Relaxed structures: YInGa2Al2N6

In YInGa2Al2N6, every N atom was replaced by P, As or Sb. Each began in the structure of YInGa2Al2N6, and the atoms and the lattice relaxed within its symmetry.

YInGa2Al2N6 (Cm), relaxed in LDA (CP2K):
{"group": "Cm", "cell": {"a": 12.177, "b": 3.283, "c": 7.783, "beta": 105.76}, "sites": [["Al", "2a", 0.1085, 0, 0.2206], ["Al", "2a", 0.2819, 0.5, 0.5516], ["Ga", "2a", 0.3888, 0, 0.2766], ["Ga", "2a", 0.4409, 0, 0.896], ["In", "2a", 0.2227, 0.5, 0.9495], ["N", "2a", 0.0903, 0.5, 0.0845], ["N", "2a", 0.1696, 0.5, 0.6682], ["N", "2a", 0.2625, 0, 0.4029], ["N", "2a", 0.3283, 0, 0.0266], ["N", "2a", 0.4188, 0.5, 0.7464], ["N", "2a", 0.4821, 0.5, 0.3201], ["Y", "2a", 0.0556, 0, 0.6071]]}

YInGa2Al2P6 (Cm), relaxed in LDA (CP2K):
{"group": "Cm", "cell": {"a": 14.818, "b": 3.945, "c": 9.488, "beta": 106.95}, "sites": [["Al", "2a", 0.1113, 0, 0.2226], ["Al", "2a", 0.2874, 0.5, 0.5532], ["Ga", "2a", 0.3873, 0, 0.2744], ["Ga", "2a", 0.4385, 0, 0.9013], ["In", "2a", 0.2175, 0.5, 0.9457], ["P", "2a", 0.0909, 0.5, 0.0763], ["P", "2a", 0.1694, 0.5, 0.6689], ["P", "2a", 0.2685, 0, 0.401], ["P", "2a", 0.3215, 0, 0.022], ["P", "2a", 0.4254, 0.5, 0.7572], ["P", "2a", 0.4804, 0.5, 0.3192], ["Y", "2a", 0.052, 0, 0.6081]]}

YInGa2Al2As6 (Cm), relaxed in PBEsol (VASP):
{"group": "Cm", "cell": {"a": 15.469, "b": 4.126, "c": 9.917, "beta": 106.89}, "sites": [["Al", "2a", 0.1113, 0, 0.2227], ["Al", "2a", 0.2885, 0.5, 0.5544], ["As", "2a", 0.0909, 0.5, 0.0758], ["As", "2a", 0.1688, 0.5, 0.6678], ["As", "2a", 0.2685, 0, 0.4016], ["As", "2a", 0.3199, 0, 0.0212], ["As", "2a", 0.4275, 0.5, 0.7578], ["As", "2a", 0.4804, 0.5, 0.3211], ["Ga", "2a", 0.3868, 0, 0.2738], ["Ga", "2a", 0.4378, 0, 0.9018], ["In", "2a", 0.2167, 0.5, 0.9438], ["Y", "2a", 0.0528, 0, 0.6083]]}

YInGa2Al2As6 (Cm), relaxed in LDA (CP2K):
{"group": "Cm", "cell": {"a": 15.353, "b": 4.092, "c": 9.83, "beta": 106.99}, "sites": [["Al", "2a", 0.111, 0, 0.2229], ["Al", "2a", 0.2888, 0.5, 0.5542], ["As", "2a", 0.0909, 0.5, 0.0763], ["As", "2a", 0.1687, 0.5, 0.6665], ["As", "2a", 0.2683, 0, 0.4017], ["As", "2a", 0.3199, 0, 0.021], ["As", "2a", 0.4277, 0.5, 0.7572], ["As", "2a", 0.4807, 0.5, 0.3219], ["Ga", "2a", 0.3868, 0, 0.2743], ["Ga", "2a", 0.4378, 0, 0.9015], ["In", "2a", 0.2163, 0.5, 0.9434], ["Y", "2a", 0.0531, 0, 0.609]]}

YInGa2Al2Sb6 (Cm), unstable to distortion according to a learned potential, relaxed in LDA (CP2K):
{"group": "Cm", "cell": {"a": 16.517, "b": 4.397, "c": 10.617, "beta": 107.53}, "sites": [["Al", "2a", 0.1121, 0, 0.2236], ["Al", "2a", 0.2922, 0.5, 0.554], ["Ga", "2a", 0.3872, 0, 0.2727], ["Ga", "2a", 0.4357, 0, 0.905], ["In", "2a", 0.2127, 0.5, 0.9378], ["Sb", "2a", 0.091, 0.5, 0.0747], ["Sb", "2a", 0.1685, 0.5, 0.6617], ["Sb", "2a", 0.2706, 0, 0.4014], ["Sb", "2a", 0.316, 0, 0.0192], ["Sb", "2a", 0.4299, 0.5, 0.763], ["Sb", "2a", 0.4819, 0.5, 0.3247], ["Y", "2a", 0.0521, 0, 0.6123]]}
